Relaxed structures: ZnSiP2

Biaxial strain was applied to ZnSiP2 in the (001) plane. Positive strain is tensile. The atoms and the rest of the lattice relaxed, so that the only stress is the imposed one.

ZnSiP2 (I-42d), relaxed in SOGGA11 (VASP):
{"group": "I-42d", "cell": {"a": 5.408, "c": 10.378}, "sites": [["P", "8d", 0.2271, 0.75, 0.625], ["Si", "4b", 0, 0, 0.5], ["Zn", "4a", 0, 0, 0]]}

ZnSiP2 (I-42d), +0.5% biaxial strain in the (001) plane, relaxed in r2SCAN (VASP):
{"group": "I-42d", "cell": {"a": 5.4, "c": 10.408}, "sites": [["P", "8d", 0.2323, 0.75, 0.625], ["Si", "4b", 0, 0, 0.5], ["Zn", "4a", 0, 0, 0]]}

ZnSiP2 (I-42d), +0.5% biaxial strain in the (001) plane, relaxed in PBEsol (Quantum ESPRESSO):
{"group": "I-42d", "cell": {"a": 5.377, "c": 10.388}, "sites": [["P", "8d", 0.235, 0.75, 0.625], ["Si", "4b", 0, 0, 0.5], ["Zn", "4a", 0, 0, 0]]}

ZnSiP2 (I-42d), +0.5% biaxial strain in the (001) plane, relaxed in SOGGA11 (VASP):
{"group": "I-42d", "cell": {"a": 5.435, "c": 10.318}, "sites": [["P", "8d", 0.2267, 0.75, 0.625], ["Si", "4b", 0, 0, 0.5], ["Zn", "4a", 0, 0, 0]]}

ZnSiP2 (I-42d), +1% biaxial strain in the (001) plane, relaxed in r2SCAN (VASP):
{"group": "I-42d", "cell": {"a": 5.427, "c": 10.36}, "sites": [["P", "8d", 0.2318, 0.75, 0.625], ["Si", "4b", 0, 0, 0.5], ["Zn", "4a", 0, 0, 0]]}

ZnSiP2 (I-42d), +1% biaxial strain in the (001) plane, relaxed in PBEsol (Quantum ESPRESSO):
{"group": "I-42d", "cell": {"a": 5.404, "c": 10.337}, "sites": [["P", "8d", 0.2346, 0.75, 0.625], ["Si", "4b", 0, 0, 0.5], ["Zn", "4a", 0, 0, 0]]}

ZnSiP2 (I-42d), +1% biaxial strain in the (001) plane, relaxed in SOGGA11 (VASP):
{"group": "I-42d", "cell": {"a": 5.462, "c": 10.257}, "sites": [["P", "8d", 0.2263, 0.75, 0.625], ["Si", "4b", 0, 0, 0.5], ["Zn", "4a", 0, 0, 0]]}

ZnSiP2 (I-42d), +1.5% biaxial strain in the (001) plane, relaxed in r2SCAN (VASP):
{"group": "I-42d", "cell": {"a": 5.454, "c": 10.312}, "sites": [["P", "8d", 0.2314, 0.75, 0.625], ["Si", "4b", 0, 0, 0.5], ["Zn", "4a", 0, 0, 0]]}

ZnSiP2 (I-42d), +1.5% biaxial strain in the (001) plane, relaxed in PBEsol (Quantum ESPRESSO):
{"group": "I-42d", "cell": {"a": 5.431, "c": 10.285}, "sites": [["P", "8d", 0.2342, 0.75, 0.625], ["Si", "4b", 0, 0, 0.5], ["Zn", "4a", 0, 0, 0]]}

ZnSiP2 (I-42d), +1.5% biaxial strain in the (001) plane, relaxed in SOGGA11 (VASP):
{"group": "I-42d", "cell": {"a": 5.489, "c": 10.195}, "sites": [["P", "8d", 0.2258, 0.75, 0.625], ["Si", "4b", 0, 0, 0.5], ["Zn", "4a", 0, 0, 0]]}

ZnSiP2 (I-42d), +1.5% biaxial strain in the (001) plane, other dimensions held, relaxed in r2SCAN (VASP):
{"group": "I-42d", "cell": {"a": 5.454, "c": 10.456}, "sites": [["P", "8d", 0.2313, 0.75, 0.625], ["Si", "4b", 0, 0, 0.5], ["Zn", "4a", 0, 0, 0]]}

ZnSiP2 (I-42d), +1.5% biaxial strain in the (001) plane, other dimensions held, relaxed in PBEsol (Quantum ESPRESSO):
{"group": "I-42d", "cell": {"a": 5.431, "c": 10.439}, "sites": [["P", "8d", 0.234, 0.75, 0.625], ["Si", "4b", 0, 0, 0.5], ["Zn", "4a", 0, 0, 0]]}

ZnSiP2 (I-42d), +1.5% biaxial strain in the (001) plane, other dimensions held, relaxed in SOGGA11 (VASP):
{"group": "I-42d", "cell": {"a": 5.489, "c": 10.378}, "sites": [["P", "8d", 0.2255, 0.75, 0.625], ["Si", "4b", 0, 0, 0.5], ["Zn", "4a", 0, 0, 0]]}
